In2Sb2Se3Te3 (R3m)

This crystal was derived from Bi2Sb2Se3Te3 (R3m) by replacing Bi by In.

Method
The geometry is from PBE+D3(BJ) (VASP, 450 eV cutoff) under symmetry constraints. Single-point runs followed with r2SCAN (VASP).

Computing times, on virtual CPUs of a shared server
Method | k-points | One run
PBE+D3(BJ) (VASP) | 8×8×8 | 3.8 min on 4 CPUs
r2SCAN (VASP) | 8×8×8 | 17 min on 6 CPUs
One run is the wall time to compute the 10-atom cell from scratch, at fixed geometry with those k-points, plus any analysis of its bands, orbitals and charges, which differs between methods.

Spin-orbit coupling is left out of the properties listed below, though the crystal holds Te.

Structure
The crystal is trigonal, R3m (No. 160, hexagonal axes), with a = 4.131 Å, c = 57.066 Å. Its sites are Se 3a (0, 0, 0.9997), 3a (0, 0, 0.4962), 3a (0, 0, 0.1097); Sb 3a (0, 0, 0.6989), 3a (0, 0, 0.1951); Te 3a (0, 0, 0.6087), 3a (0, 0, 0.3962), 3a (0, 0, 0.8925); In 3a (0, 0, 0.7997), 3a (0, 0, 0.3034). Sb has 3 Se at 3.01 to 3.02 and 3 Te at 2.96 Å.

Properties
Band gap (eV): PBE+D3(BJ) gives 0.04, r2SCAN gives 0.20
Formation energy (eV/atom): PBE+D3(BJ) gives −0.297
Volume per atom (Å³): PBE+D3(BJ) gives 28.11